Mg2LaYPd2Si4 (C222)

Mg2LaYPd2Si4 was built from MgLaPdSi2 (I-4m2) by replacing 50% of the La by Y in an ordered pattern.

Method
The geometry is from r2SCAN (our DFT code, 500 eV cutoff) under symmetry constraints. Values from the hybrid HSE06 (our DFT code) and PBEsol (our DFT code) follow a separate relaxation.

Computing times, on virtual CPUs of a shared AMD EPYC server
Method | k-points | One run
r2SCAN (our DFT code) | 5×6×6 | 67 s on 1 CPU
PBEsol (our DFT code) | 5×6×6 | 42 s on 1 CPU
LAK (VASP) | 5×6×6 | not given
HSE06 (our DFT code) | 5×6×6 | 87 s on 4 CPUs
HISS (our DFT code) | 5×6×6 | 90 s on 4 CPUs
One run is the wall time to compute the 10-atom cell from scratch, at fixed geometry with those k-points, plus any analysis of its bands, orbitals and charges, which differs between methods.

HSE06 tends to make a metal's bands too wide and its moments too large, so a GGA is often nearer to measurement. The density of states is a broadened average over interpolated bands, and can be 20% or more from the value at the Fermi level itself.

Structure
The crystal is orthorhombic (C222). Its primitive cell in extended XYZ format, in Å:
10
Lattice="-4.1423 4.1423 0 -4.1344 -4.1344 0 2.0672 2.0672 5.4353" pbc="T T T"
Mg -2.085 4.153 2.718
Mg -2.057 -0.01 2.718
Si 0 0 4.267
Si -4.138 0.004 4.26
Si -2.071 2.071 1.175
Si -2.067 -2.067 1.168
Pd -4.151 2.084 2.718
Pd 0.009 2.058 2.718
Y 0 0 0
La -4.138 0.004 0

Properties
Formation energy (eV/atom): r2SCAN gives −0.782, HSE06 gives −0.840, PBEsol gives −0.786
Volume per atom (Å³): r2SCAN gives 18.62, HSE06 gives 18.52, PBEsol gives 18.15
Bulk modulus (GPa): HSE06 gives 102, PBEsol gives 105
Density of states within 0.4 eV of E_F (states/eV per atom): r2SCAN gives 0.24, HSE06 gives 0.20, PBEsol gives 0.25
Shear modulus (GPa): HSE06 gives 65, PBEsol gives 64
Debye temperature from elasticity (K): HSE06 gives 434, PBEsol gives 430

It has no band gap in r2SCAN. It has none in HSE06 or HISS either.

Stability
At 0 K, r2SCAN finds no imaginary vibration at the zone centre. Its r2SCAN energy of mixing from MgLaPdSi2 and MgYPdSi2 in the I-4m2 structure is +10 meV/atom.